Relaxed structures: KTi2PbO6

In KTi2PbO6, every Ti atom was replaced by Zr or Hf. Each began in the structure of KTi2PbO6, and the atoms and the lattice relaxed within its symmetry.

KZr2PbO6 (C2/c), unstable to distortion according to a learned potential, relaxed in PBEsol (VASP):
{"group": "C2/c", "cell": {"a": 12.345, "b": 9.737, "c": 6.117, "beta": 106.28}, "sites": [["K", "4e", 0, 0.1734, 0.75], ["O", "8f", 0.0972, 0.4211, 0.6384], ["O", "8f", 0.1684, 0.0219, 0.0486], ["O", "8f", 0.1702, 0.2846, 0.3198], ["Pb", "4e", 0, 0.4082, 0.25], ["Zr", "8f", 0.2386, 0.0999, 0.3646]]}

KHf2PbO6 (C2/c), unstable to distortion according to a learned potential, relaxed in PBEsol (VASP):
{"group": "C2/c", "cell": {"a": 12.27, "b": 9.728, "c": 6.04, "beta": 105.36}, "sites": [["Hf", "8f", 0.2397, 0.0996, 0.372], ["K", "4e", 0, 0.1693, 0.75], ["O", "8f", 0.0983, 0.4232, 0.6385], ["O", "8f", 0.1692, 0.0198, 0.0597], ["O", "8f", 0.1712, 0.2831, 0.3221], ["Pb", "4e", 0, 0.4057, 0.25]]}

KHf2PbO6 (C2/c), held on the lattice of KTi2PbO6, relaxed in r2SCAN (VASP):
{"group": "C2/c", "cell": {"a": 10.704, "b": 10.106, "c": 6.118, "beta": 106.73}, "sites": [["Hf", "8f", 0.206, 0.0913, 0.2551], ["K", "4e", 0, 0.2011, 0.75], ["O", "8f", 0.105, 0.4212, 0.6349], ["O", "8f", 0.1337, 0.0211, 0.4882], ["O", "8f", 0.1583, 0.2715, 0.1826], ["Pb", "4e", 0, 0.4012, 0.25]]}

KHf2PbO6 (C2/c), held on the lattice of KTi2PbO6, relaxed in PBEsol (VASP):
{"group": "C2/c", "cell": {"a": 10.678, "b": 10.083, "c": 6.115, "beta": 106.97}, "sites": [["Hf", "8f", 0.2057, 0.0913, 0.2587], ["K", "4e", 0, 0.2018, 0.75], ["O", "8f", 0.1044, 0.4202, 0.635], ["O", "8f", 0.1329, 0.0202, 0.4905], ["O", "8f", 0.1577, 0.2719, 0.1856], ["Pb", "4e", 0, 0.4019, 0.25]]}
